Sr2CoN2O8 (C2/m)

Sr2CoN2O8 was derived from Sr2CuP2O8 (C2/m) by replacing P by N, then replacing Cu by Co.

We optimised the atoms and lattice with plane-wave HSE06 in VASP, keeping the symmetry. For comparison we relaxed it with r2SCAN (VASP), the machine-learned potential MACE-MPA-0 and PBEsol (Quantum ESPRESSO).

Computing times, on virtual CPUs of a shared Intel Xeon server
Method | k-points | One run
HSE06 (VASP) | 3×3×2 | not given
PBEsol (Quantum ESPRESSO) | 6×6×4 | 4 min on 8 CPUs
r2SCAN (VASP) | 6×6×4 | not given
MACE-MPA-0 | n/a | under 1 s on 1 CPU
PBEsol+DMFT (w2dynamics) | 8×8×6 | not given
One run is the wall time to compute the 13-atom cell from scratch, at fixed geometry with those k-points, plus any analysis of its bands, orbitals and charges, which differs between methods. Semilocal runs correct the energies, forces and stresses of HSE06 (VASP) for a coarse k-mesh, and a single run's time leaves them out. DMFT's k-points and times are for primitive cells, which can have fewer atoms, and one run covers its bands and all the iterations of its loop.

The HSE06 k-mesh is coarse, which can put its gap about 0.1 eV off. The spins were started parallel, and another order may lie lower.

The crystal is monoclinic (C2/m). Its primitive cell in extended XYZ format, in Å:
13
Lattice="5.7326 -2.4199 0.1854 5.7326 2.4199 0.1854 -1.65 0 6.0773" pbc="T T T"
O 1.776 0 4.078
O 8.039 0 2.37
O 3.988 0 4.307
O 5.827 0 2.141
O 7.141 -1.124 0.683
O 2.674 1.124 5.765
O 2.674 -1.124 5.765
O 7.141 1.124 0.683
N 2.826 0 4.955
N 6.989 0 1.493
Co 0 0 0
Sr 3.241 0 1.847
Sr 6.574 0 4.602

Co has 4 O at 1.98 Å; N has 4 O at 1.33 to 1.39 Å.

At 0 K, MACE-MPA-0 finds no imaginary vibration at the zone centre.

Property | Method and value
Band gap (eV) | HSE06 gives 3.71, r2SCAN gives 1.30, PBEsol gives 0.04
Formation energy (eV/atom) | HSE06 gives −1.302, r2SCAN gives −1.302
Spin moment per atom (μB) | HSE06 gives 0.23, r2SCAN gives 0.23, PBEsol gives 0.08
Volume per atom (Å³) | HSE06 gives 13.08, r2SCAN gives 13.05, MACE-MPA-0 gives 13.67
Bulk modulus (GPa) | MACE-MPA-0 gives 58
Harmonic-mean hole mass (m_e) | r2SCAN gives 1.47

In HSE06 the conduction edge is mainly Co d. Dynamical mean-field theory (PBEsol+DMFT in w2dynamics; U = 8.1 eV and J = 0.88 eV on Co d; a static U of 6 eV on N p and 8 eV on O p) describes the paramagnet at 600 K. Such results depend on U and J, and a gap is typically 0.6 eV off. The paramagnet is an insulator, whose states are 70% Co d just below the gap and 88% just above. It has a gap of about 4.7 eV and unscreened d moments of up to 2.9 μB.